Ba3PbHf2O9 (P4/mmm)

Ba3PbHf2O9 was modelled from Ba3ZrTi2O9 (P4/mmm; itself made from BaTiO3 by substitution) by replacing Ti by Hf, then replacing Zr by Pb.

PBEsol: plane-wave DFT (our DFT code), gave the structure
HSE06@PBE: hybrid DFT (GPAW), at the PBEsol geometry
MACE-MPA-0: machine-learned potential, relaxed for itself

Computing times, on virtual CPUs of a shared Intel Xeon (Granite Rapids) server
Method | k-points | One run
PBEsol (our DFT code) | 6×6×2 | 28 s on 1 CPU
r2SCAN (our DFT code) | 6×6×2 | 76 s on 1 CPU
HSE06@PBE (GPAW) | 4×4×1 | not given
MACE-MPA-0 | n/a | under 1 s on 1 CPU
One run is the wall time to compute the 15-atom cell from scratch, at fixed geometry with those k-points, plus any analysis of its bands, orbitals and charges, which differs between methods.

Spin-orbit coupling is left out of the properties listed below, though the crystal holds Pb.

The crystal is tetragonal (P4/mmm). Its primitive cell in fractional coordinates:
a, b, c = 4.196, 4.196, 12.57 Å; α, β, γ = 90°, 90°, 90°
O 0.5 0 0.664
O 0 0.5 0.664
O 0 0 0.8276
O 0.5 0 0
O 0 0.5 0
O 0 0 0.1724
O 0.5 0 0.336
O 0 0.5 0.336
O 0 0 0.5
Hf 0 0 0.6642
Hf 0 0 0.3358
Pb 0 0 0
Ba 0.5 0.5 0.8309
Ba 0.5 0.5 0.1691
Ba 0.5 0.5 0.5

Band gap (eV): PBEsol gives 1.04, HSE06@PBE gives 2.07
Formation energy (eV/atom): PBEsol gives −2.866, MACE-MPA-0 gives −2.958
Volume per atom (Å³): PBEsol gives 14.76, MACE-MPA-0 gives 15.39
Bulk modulus (GPa): PBEsol gives 152, MACE-MPA-0 gives 134
Harmonic-mean electron mass (m_e): PBEsol gives 0.327
Harmonic-mean hole mass (m_e): PBEsol gives 0.64

In PBEsol the gap is indirect; the valence edge is mainly O p; the conduction edge is mainly O p and Pb s. Local-orbital PBEsol in the program SIESTA disagrees on the harmonic-mean hole mass, giving 1.62 m_e.

At 0 K, PBEsol finds no imaginary vibration at the zone centre, though MACE-MPA-0 finds it unstable, with imaginary vibration in a supercell of 60 atoms (down to 150i cm⁻¹).